Relaxed structures: Si

In pure Si, every Si atom was replaced by C, Ge or Sn. Each began in the structure of Si, and the atoms and the lattice relaxed within its symmetry.

Si (Ia-3), relaxed in LDA (GPAW):
{"group": "Ia-3", "cell": {"a": 6.574}, "sites": [["Si", "16c", 0.1478, 0.1478, 0.1478]]}

C (Ia-3), relaxed in LDA (GPAW):
{"group": "Ia-3", "cell": {"a": 4.423}, "sites": [["C", "16c", 0.1557, 0.1557, 0.1557]]}

Ge (Ia-3), relaxed in LDA (GPAW):
{"group": "Ia-3", "cell": {"a": 6.884}, "sites": [["Ge", "16c", 0.1478, 0.1478, 0.1478]]}

Sn (Ia-3), relaxed in LDA (GPAW):
{"group": "Ia-3", "cell": {"a": 7.849}, "sites": [["Sn", "16c", 0.1465, 0.1465, 0.1465]]}
